Relaxed structures: Sr3AgIn

The outermost plane of In on both faces of a (001) film of Sr3AgIn was replaced by Ga, Sn or Tl. The film has 20 atoms in its cell. They relaxed, at the in-plane lattice that an earlier step gave it.

A (001) film of Sr3AgIn, about 11 Å thick ({110} on the underlying tetragonal axes), relaxed in PBEsol:
20
Lattice="11.1904 -0.0001 0 -1.4261 5.4666 0 0 0 21.4658" pbc="T T F"
Sr 1.49 0.389 6.434
Sr 5.255 1.371 6.484
Sr 8.93 2.33 6.496
In 6.466 4.606 6.589
Ag 2.641 3.608 6.902
In 3.293 0.859 9.145
Ag 7.111 1.855 9.161
Sr 0.848 3.14 9.392
Sr 4.575 4.113 9.397
Sr 8.227 5.066 9.364
Sr 1.537 0.401 12.102
Sr 5.189 1.354 12.069
Sr 8.917 2.326 12.074
Ag 2.653 3.612 12.305
In 6.472 4.608 12.321
Ag 7.124 1.858 14.564
In 3.298 0.86 14.877
Sr 0.834 3.137 14.97
Sr 4.509 4.096 14.982
Sr 8.274 5.078 15.032

A (001) film of Sr3AgIn, about 11 Å thick ({110} on the underlying tetragonal axes), with Ga for the outermost In, relaxed in PBEsol:
20
Lattice="11.1904 -0.0001 0 -1.4261 5.4666 0 0 0 21.6006" pbc="T T F"
Sr 1.504 0.392 6.501
Sr 5.306 1.384 6.592
Sr 8.877 2.316 6.631
Ga 6.522 4.621 6.805
Ag 2.635 3.607 6.973
In 3.305 0.862 9.217
Ag 7.102 1.853 9.308
Sr 4.6 4.119 9.434
Sr 8.227 5.066 9.426
Sr 0.844 3.14 9.454
Sr 8.92 2.327 12.146
Sr 1.537 0.401 12.175
Sr 5.164 1.347 12.167
Ag 2.662 3.614 12.293
In 6.46 4.604 12.384
Ag 7.129 1.86 14.627
Ga 3.243 0.846 14.795
Sr 0.887 3.151 14.97
Sr 4.459 4.082 15.008
Sr 8.26 5.074 15.1

A (001) film of Sr3AgIn, about 11 Å thick ({110} on the underlying tetragonal axes), with Sn for the outermost In, relaxed in PBEsol:
20
Lattice="11.1904 -0.0001 0 -1.4261 5.4666 0 0 0 21.6006" pbc="T T F"
Sr 1.472 0.384 6.521
Sr 5.282 1.378 6.53
Sr 8.867 2.313 6.592
Sn 6.489 4.612 6.567
Ag 2.579 3.592 6.98
In 3.309 0.863 9.199
Ag 7.103 1.853 9.35
Sr 4.587 4.116 9.429
Sr 8.196 5.057 9.408
Sr 0.852 3.142 9.474
Sr 8.912 2.325 12.127
Sr 1.568 0.409 12.192
Sr 5.177 1.351 12.171
Ag 2.662 3.614 12.25
In 6.455 4.603 12.402
Ag 7.186 1.875 14.621
Sn 3.275 0.854 15.033
Sr 0.898 3.154 15.008
Sr 4.482 4.089 15.07
Sr 8.293 5.083 15.079

A (001) film of Sr3AgIn, about 11 Å thick ({110} on the underlying tetragonal axes), with Tl for the outermost In, relaxed in PBEsol:
20
Lattice="11.1904 -0.0001 0 -1.4261 5.4666 0 0 0 21.6006" pbc="T T F"
Sr 1.499 0.391 6.498
Sr 5.264 1.373 6.564
Sr 8.932 2.33 6.573
Tl 6.49 4.612 6.643
Ag 2.628 3.605 6.964
In 3.293 0.859 9.221
Ag 7.112 1.855 9.261
Sr 8.228 5.066 9.432
Sr 0.844 3.14 9.457
Sr 4.575 4.113 9.456
Sr 5.19 1.354 12.145
Sr 8.92 2.327 12.144
Sr 1.536 0.401 12.168
Ag 2.652 3.611 12.339
In 6.472 4.608 12.38
Ag 7.136 1.862 14.637
Tl 3.274 0.854 14.958
Sr 0.832 3.136 15.027
Sr 4.5 4.093 15.037
Sr 8.265 5.075 15.102
